Relaxed structures: CdCl2

A uniaxial stress strained CdCl2 along [1-100]. Positive strain is tensile. The atoms and the rest of the lattice relaxed, so that the only stress is the imposed one.

CdCl2 (R-3m), -1.5% uniaxial strain along [1-100], relaxed in PBE+D3(BJ) (VASP):
{"group": "C2/m", "cell": {"a": 6.581, "b": 3.878, "c": 6.237, "beta": 110.28}, "sites": [["Cd", "2a", 0, 0, 0], ["Cl", "4i", 0.2475, 0.5, 0.2487]]}

CdCl2 (R-3m), -0.75% uniaxial strain along [1-100], relaxed in PBE+D3(BJ) (VASP):
{"group": "C2/m", "cell": {"a": 6.632, "b": 3.868, "c": 6.235, "beta": 110.6}, "sites": [["Cd", "2a", 0, 0, 0], ["Cl", "4i", 0.2485, 0.5, 0.2485]]}

CdCl2 (R-3m), +0.75% uniaxial strain along [1-100], relaxed in PBE+D3(BJ) (VASP):
{"group": "C2/m", "cell": {"a": 6.732, "b": 3.848, "c": 6.231, "beta": 111.27}, "sites": [["Cd", "2a", 0, 0, 0], ["Cl", "4i", 0.2498, 0, 0.7521]]}

CdCl2 (R-3m), +1.5% uniaxial strain along [1-100], relaxed in PBE+D3(BJ) (VASP):
{"group": "C2/m", "cell": {"a": 6.782, "b": 3.839, "c": 6.23, "beta": 111.61}, "sites": [["Cd", "2a", 0, 0, 0], ["Cl", "4i", 0.249, 0, 0.7523]]}

CdCl2 (R-3m), +1.5% uniaxial strain along [1-100], other dimensions held, relaxed in PBE+D3(BJ) (VASP):
{"group": "C2/m", "cell": {"a": 6.782, "b": 3.858, "c": 6.245, "beta": 111.22}, "sites": [["Cd", "2a", 0, 0, 0], ["Cl", "4i", 0.2492, 0.5, 0.246]]}
